Relaxed structures: LiNbO3

In LiNbO3, a fraction x of the Li atoms was replaced by Na. Every composition used one cell of 20 atoms with 4 of these sites, and the atoms and the lattice relaxed.

NaLiNb2O6 (R3), relaxed in PBEsol (VASP):
{"group": "R3", "cell": {"a": 5.336, "c": 13.8}, "sites": [["Li", "3a", 0, 0, 0.786], ["Na", "3a", 0, 0, 0.2623], ["Nb", "3a", 0, 0, 0.0015], ["Nb", "3a", 0, 0, 0.4978], ["O", "9b", 0.062, 0.3368, 0.0672], ["O", "9b", 0.0942, 0.7505, 0.5648]]}
